Relaxed structures: MnAgBr2

In MnAgBr2, every Mn atom was replaced by Co or Cu. Each began in the structure of MnAgBr2, and the atoms and the lattice relaxed within its symmetry.

CoAgBr2 (R3m), spin-polarized, relaxed in PBEsol (GPAW) (doubtful):
{"group": "R3m", "cell": {"a": 3.932, "c": 21.521}, "sites": [["Ag", "3a", 0, 0, 0.5098], ["Br", "3a", 0, 0, 0.1101], ["Br", "3a", 0, 0, 0.6309], ["Co", "3a", 0, 0, 0.9992]]}

CuAgBr2 (R3m), relaxed in PBEsol (GPAW):
{"group": "R3m", "cell": {"a": 4.062, "c": 21.052}, "sites": [["Ag", "3a", 0, 0, 0.4932], ["Br", "3a", 0, 0, 0.3693], ["Br", "3a", 0, 0, 0.8863], ["Cu", "3a", 0, 0, 0.0012]]}
